Relaxed structures: CSi3

Biaxial strain was applied to CSi3 in the (0001) plane. Positive strain is tensile. The atoms and the rest of the lattice relaxed, so that the only stress is the imposed one.

CSi3 (P-6m2), relaxed in SCAN+rVV10 (VASP):
{"group": "P-6m2", "cell": {"a": 3.415, "c": 11.653}, "sites": [["C", "2i", "2/3", "1/3", 0.3511], ["Si", "2h", "1/3", "2/3", 0.099], ["Si", "2h", "1/3", "2/3", 0.399], ["Si", "2i", "2/3", "1/3", 0.1869]]}

CSi3 (P-6m2), +0.75% biaxial strain in the (0001) plane, relaxed in r2SCAN (our DFT code):
{"group": "P-6m2", "cell": {"a": 3.447, "c": 11.666}, "sites": [["C", "2i", "2/3", "1/3", 0.3507], ["Si", "2h", "1/3", "2/3", 0.0992], ["Si", "2h", "1/3", "2/3", 0.3986], ["Si", "2i", "2/3", "1/3", 0.1863]]}

CSi3 (P-6m2), +0.75% biaxial strain in the (0001) plane, relaxed in PBEsol (our DFT code):
{"group": "P-6m2", "cell": {"a": 3.393, "c": 11.745}, "sites": [["C", "2i", "2/3", "1/3", 0.3524], ["Si", "2h", "1/3", "2/3", 0.098], ["Si", "2h", "1/3", "2/3", 0.3995], ["Si", "2i", "2/3", "1/3", 0.1903]]}

CSi3 (P-6m2), +0.75% biaxial strain in the (0001) plane, relaxed in SCAN+rVV10 (VASP):
{"group": "P-6m2", "cell": {"a": 3.441, "c": 11.624}, "sites": [["C", "2i", "2/3", "1/3", 0.351], ["Si", "2h", "1/3", "2/3", 0.0994], ["Si", "2h", "1/3", "2/3", 0.3988], ["Si", "2i", "2/3", "1/3", 0.1863]]}

CSi3 (P-6m2), +0.75% biaxial strain in the (0001) plane, relaxed in HSE06 (our DFT code):
{"group": "P-6m2", "cell": {"a": 3.437, "c": 11.649}, "sites": [["C", "2i", "2/3", "1/3", 0.351], ["Si", "2h", "1/3", "2/3", 0.0993], ["Si", "2h", "1/3", "2/3", 0.3984], ["Si", "2i", "2/3", "1/3", 0.1868]]}

CSi3 (P-6m2), +1.5% biaxial strain in the (0001) plane, relaxed in r2SCAN (our DFT code):
{"group": "P-6m2", "cell": {"a": 3.473, "c": 11.642}, "sites": [["C", "2i", "2/3", "1/3", 0.3506], ["Si", "2h", "1/3", "2/3", 0.0996], ["Si", "2h", "1/3", "2/3", 0.3984], ["Si", "2i", "2/3", "1/3", 0.1856]]}

CSi3 (P-6m2), +1.5% biaxial strain in the (0001) plane, relaxed in PBEsol (our DFT code):
{"group": "P-6m2", "cell": {"a": 3.418, "c": 11.697}, "sites": [["C", "2i", "2/3", "1/3", 0.3522], ["Si", "2h", "1/3", "2/3", 0.0986], ["Si", "2h", "1/3", "2/3", 0.399], ["Si", "2i", "2/3", "1/3", 0.1892]]}

CSi3 (P-6m2), +1.5% biaxial strain in the (0001) plane, relaxed in SCAN+rVV10 (VASP):
{"group": "P-6m2", "cell": {"a": 3.466, "c": 11.599}, "sites": [["C", "2i", "2/3", "1/3", 0.351], ["Si", "2h", "1/3", "2/3", 0.0997], ["Si", "2h", "1/3", "2/3", 0.3987], ["Si", "2i", "2/3", "1/3", 0.1858]]}

CSi3 (P-6m2), +1.5% biaxial strain in the (0001) plane, relaxed in HSE06 (our DFT code):
{"group": "P-6m2", "cell": {"a": 3.463, "c": 11.624}, "sites": [["C", "2i", "2/3", "1/3", 0.3508], ["Si", "2h", "1/3", "2/3", 0.0997], ["Si", "2h", "1/3", "2/3", 0.3982], ["Si", "2i", "2/3", "1/3", 0.186]]}

CSi3 (P-6m2), +2.25% biaxial strain in the (0001) plane, relaxed in r2SCAN (our DFT code):
{"group": "P-6m2", "cell": {"a": 3.499, "c": 11.62}, "sites": [["C", "2i", "2/3", "1/3", 0.3504], ["Si", "2h", "1/3", "2/3", 0.0999], ["Si", "2h", "1/3", "2/3", 0.3982], ["Si", "2i", "2/3", "1/3", 0.185]]}

CSi3 (P-6m2), +2.25% biaxial strain in the (0001) plane, relaxed in PBEsol (our DFT code):
{"group": "P-6m2", "cell": {"a": 3.443, "c": 11.656}, "sites": [["C", "2i", "2/3", "1/3", 0.3521], ["Si", "2h", "1/3", "2/3", 0.0991], ["Si", "2h", "1/3", "2/3", 0.3987], ["Si", "2i", "2/3", "1/3", 0.1881]]}

CSi3 (P-6m2), +2.25% biaxial strain in the (0001) plane, relaxed in SCAN+rVV10 (VASP):
{"group": "P-6m2", "cell": {"a": 3.492, "c": 11.575}, "sites": [["C", "2i", "2/3", "1/3", 0.3509], ["Si", "2h", "1/3", "2/3", 0.1001], ["Si", "2h", "1/3", "2/3", 0.3985], ["Si", "2i", "2/3", "1/3", 0.1852]]}

CSi3 (P-6m2), +2.25% biaxial strain in the (0001) plane, relaxed in HSE06 (our DFT code):
{"group": "P-6m2", "cell": {"a": 3.489, "c": 11.6}, "sites": [["C", "2i", "2/3", "1/3", 0.3506], ["Si", "2h", "1/3", "2/3", 0.1], ["Si", "2h", "1/3", "2/3", 0.398], ["Si", "2i", "2/3", "1/3", 0.1852]]}

CSi3 (P-6m2), +2.25% biaxial strain in the (0001) plane, other dimensions held, relaxed in r2SCAN (our DFT code):
{"group": "P-6m2", "cell": {"a": 3.499, "c": 11.693}, "sites": [["C", "2i", "2/3", "1/3", 0.35], ["Si", "2h", "1/3", "2/3", 0.0998], ["Si", "2h", "1/3", "2/3", 0.3983], ["Si", "2i", "2/3", "1/3", 0.1851]]}

CSi3 (P-6m2), +2.25% biaxial strain in the (0001) plane, other dimensions held, relaxed in PBEsol (our DFT code):
{"group": "P-6m2", "cell": {"a": 3.443, "c": 11.805}, "sites": [["C", "2i", "2/3", "1/3", 0.3513], ["Si", "2h", "1/3", "2/3", 0.0989], ["Si", "2h", "1/3", "2/3", 0.3988], ["Si", "2i", "2/3", "1/3", 0.1884]]}

CSi3 (P-6m2), +2.25% biaxial strain in the (0001) plane, other dimensions held, relaxed in SCAN+rVV10 (VASP):
{"group": "P-6m2", "cell": {"a": 3.492, "c": 11.652}, "sites": [["C", "2i", "2/3", "1/3", 0.3504], ["Si", "2h", "1/3", "2/3", 0.1], ["Si", "2h", "1/3", "2/3", 0.3985], ["Si", "2i", "2/3", "1/3", 0.1853]]}

CSi3 (P-6m2), +2.25% biaxial strain in the (0001) plane, other dimensions held, relaxed in HSE06 (our DFT code):
{"group": "P-6m2", "cell": {"a": 3.489, "c": 11.681}, "sites": [["C", "2i", "2/3", "1/3", 0.3502], ["Si", "2h", "1/3", "2/3", 0.0999], ["Si", "2h", "1/3", "2/3", 0.398], ["Si", "2i", "2/3", "1/3", 0.1853]]}
